Crystal record: Cr4In (I4/m)

This crystal was modelled from Cr4Al (I4/m) by replacing Al by In.

Structure relaxed by r2SCAN in our DFT code. Also run on that structure: RPA@r2SCAN (VASP). Relaxed separately: the hybrid HSE06 (our DFT code) and PBEsol (our DFT code).

Computing times, on virtual CPUs of a shared AMD EPYC server
Method | k-points | One run
r2SCAN (our DFT code) | 13×13×13 | 74 s on 1 CPU
r2SCAN (VASP) | 13×13×13 | not given
PBEsol (our DFT code) | 13×13×13 | 74 s on 2 CPUs
r2SCAN+rVV10 (VASP) | 13×13×13 | not given
HSE06 (our DFT code) | 11×11×11 | 41 s on 8 CPUs
RPA@r2SCAN (VASP) | n/a | not given
PBEsol+DMFT (w2dynamics) | 12×12×12 | not given
One run is the wall time to compute the 5-atom cell from scratch, at fixed geometry with those k-points, plus any analysis of its bands, orbitals and charges, which differs between methods. The RPA's time for a cell covers about twenty starts of its program, on the primitive cell and several k-meshes, which count as one run. DMFT's k-points and times are for primitive cells, which can have fewer atoms, and one run covers its bands and all the iterations of its loop.

The properties listed below are for a state with no moment on Cr. The RPA's numerical error is about 5 meV per atom in a crystal with a clear gap and 15 in one without, or at times three times that, so it doesn't resolve smaller differences. Its formation energies count from magnetic elements whose own energies can be 0.1 to 0.2 eV per atom off. HSE06 tends to make a metal's bands too wide and its moments too large, so a GGA is often nearer to measurement. The density of states is a broadened average over interpolated bands, and can be 20% or more from the value at the Fermi level itself.

data_Cr4In
_symmetry_space_group_name_H-M 'I4/m'
_symmetry_Int_Tables_number 87
_cell_length_a 6.662
_cell_length_b 6.662
_cell_length_c 2.938
_cell_angle_alpha 90
_cell_angle_beta 90
_cell_angle_gamma 90
loop_
_atom_site_label
_atom_site_fract_x
_atom_site_fract_y
_atom_site_fract_z
In1 0 0 0
Cr1 0.3898 0.1765 0

At 0 K, r2SCAN finds no imaginary vibration at the zone centre. In r2SCAN it is unstable against its elements.

Property | r2SCAN | HSE06 | PBEsol | RPA@r2SCAN
Formation energy (eV/atom) | 0.481 | 1.107 | 0.277 | 0.198
Volume per atom (Å³) | 13.04 | 12.90 | 12.81 | n/a
Bulk modulus (GPa) | n/a | 209 | 214 | n/a
Density of states at E_F (states/eV per atom) | 0.75 | 0.43 | 0.82 | n/a
Shear modulus (GPa) | n/a | 123 | 83 | n/a
Debye temperature from elasticity (K) | n/a | 543 | 449 | n/a

It has no band gap in r2SCAN, and the states at the Fermi level are mainly Cr d. It has none in HSE06 either. The machine-learned potential MACE-MPA-0 disagrees on the bulk modulus, giving 132 GPa. Dynamical mean-field theory (PBEsol+DMFT in w2dynamics; U = 4.5 eV and J = 0.7 eV on Cr d) describes the paramagnet at 600 K. Such results depend on U and J. The paramagnet is a Fermi liquid. It has a mass enhancement of 1.4 and no large unscreened d moment.